Computed properties of WPt2S4Se2 (P3m1)

WPt2S4Se2 was derived from SnPt2S4Se2 (P3m1; itself made from PtS2 by substitution) by replacing Sn by W.

Method
The geometry is from r2SCAN+rVV10 (VASP, 500 eV cutoff) under symmetry constraints. Single-point runs followed with RPA@r2SCAN (VASP). Values from rev-vdW-DF2 (VASP) follow a separate relaxation.

Computing times, on virtual CPUs of a shared Intel Xeon server
Method | k-points | One run
r2SCAN+rVV10 (VASP) | 10×10×2 | 3.2 min on 2 CPUs
rev-vdW-DF2 (VASP) | 10×10×2 | 2.4 min on 1 CPU
MS-PBEl (VASP) | 10×10×2 | 6.1 min on 1 CPU
MS2 (VASP) | 10×10×2 | 23 min on 1 CPU
HSE06 (VASP) | 10×10×2 | 13 min on 16 CPUs
RPA@r2SCAN (VASP) | n/a | 2.2 h on 16 CPUs
One run is the wall time to compute the 9-atom cell from scratch, at fixed geometry with those k-points, plus any analysis of its bands, orbitals and charges, which differs between methods. HSE06 (VASP) takes its exact exchange from every second k-point along each axis. The RPA's time for a cell covers about twenty starts of its program, on the primitive cell and several k-meshes, which count as one run.

A machine-learned potential finds that this structure, once disturbed, distorts and gains at least 49 meV per atom. The formation energy's elemental references include the S8 molecule. The RPA's numerical error is about 5 meV per atom in a crystal with a clear gap and 15 in one without, or at times three times that, so it doesn't resolve smaller differences. Optical values are for the mean permittivity over polarisations, from direct transitions, broadened by 0.1 eV or more, and lack excitons, local fields and phonons. They have a k-mesh of their own (14×14×4), which can leave them a few per cent off.

Structure
data_WPt2S4Se2
_symmetry_space_group_name_H-M 'P3m1'
_symmetry_Int_Tables_number 156
_cell_length_a 3.503
_cell_length_b 3.503
_cell_length_c 16.847
_cell_angle_alpha 90
_cell_angle_beta 90
_cell_angle_gamma 120
loop_
_atom_site_label
_atom_site_fract_x
_atom_site_fract_y
_atom_site_fract_z
S1 0.3333 0.6667 0.0736
S2 0.6667 0.3333 0.5859
S3 0.3333 0.6667 0.4228
S4 0.6667 0.3333 0.9243
Se1 0.6667 0.3333 0.2461
Se2 0.3333 0.6667 0.7455
W1 0 0 0.3413
Pt1 0 0 0.999
Pt2 0 0 0.6613

Properties
Property | Method and value
Formation energy (eV/atom) | r2SCAN+rVV10 gives −0.451, rev-vdW-DF2 gives −0.411, RPA@r2SCAN gives −0.417
Volume per atom (Å³) | r2SCAN+rVV10 gives 19.90, rev-vdW-DF2 gives 19.60
Reflectance at 589 nm (%) | r2SCAN+rVV10 gives 39.1, rev-vdW-DF2 gives 43.3
Refractive index at 589 nm | r2SCAN+rVV10 gives 3.46, rev-vdW-DF2 gives 3.50

It has no band gap in r2SCAN+rVV10. It has none in HSE06 either.